Computed properties of NbMoTiVO8 (Cm)

This crystal was derived from Nb2TiVO8 (Cm; itself made from VO2 by substitution) by replacing 50% of the Nb by Ta in an ordered pattern, then replacing Ta by Mo.

We optimised the atoms and lattice with plane-wave LDA, keeping the symmetry. We then ran r2SCAN on the result. For comparison we relaxed it with the machine-learned potential MACE-MPA-0.

Computing times, on virtual CPUs of a shared Intel Xeon (Granite Rapids) server
Method | k-points | One run
LDA | 8×8×5 | 1.7 min on 8 CPUs
r2SCAN | 8×8×5 | 6.1 min on 2 CPUs
MACE-MPA-0 | n/a | under 1 s on 1 CPU
One run is the wall time to compute the 12-atom cell from scratch, at fixed geometry with those k-points, plus any analysis of its bands, orbitals and charges, which differs between methods.

LDA often misses the gap of magnetic compounds like this one. Bulk NbMoTiVO8 was computed with parallel spins. At its relaxed geometry under LDA, one antiparallel start ends within 15 meV per magnetic atom, so the true order is left open.

data_NbMoTiVO8
_symmetry_space_group_name_H-M 'Cm'
_symmetry_Int_Tables_number 8
_cell_length_a 12.244
_cell_length_b 3.85
_cell_length_c 6.388
_cell_angle_alpha 90
_cell_angle_beta 109.16
_cell_angle_gamma 90
loop_
_atom_site_label
_atom_site_fract_x
_atom_site_fract_y
_atom_site_fract_z
O1 0.3568 0 0.9794
O2 0.6441 0 0.0192
O3 0.2277 0 0.3325
O4 0.7672 0 0.6778
O5 0.4375 0 0.6378
O6 0.5584 0 0.3595
O7 0.1304 0 0.6881
O8 0.8726 0 0.3108
Ti1 0.3994 0 0.2671
V1 0.2926 0 0.6782
Mo1 0.7157 0 0.3333
Nb1 0.5977 0 0.7163

Formation energy (eV/atom): LDA gives −2.738
Spin moment per atom (μB): LDA gives 0.08, r2SCAN gives 0.26
Volume per atom (Å³): LDA gives 11.85, MACE-MPA-0 gives 13.46
Bulk modulus (GPa): MACE-MPA-0 gives 144

It has no band gap in LDA, and the states at the Fermi level are mainly V d and Mo d. The hybrid HSEsol in a DFT program has no result, as its electronic state failed the program's own checks.

At 0 K, MACE-MPA-0 finds no imaginary vibration at the zone centre.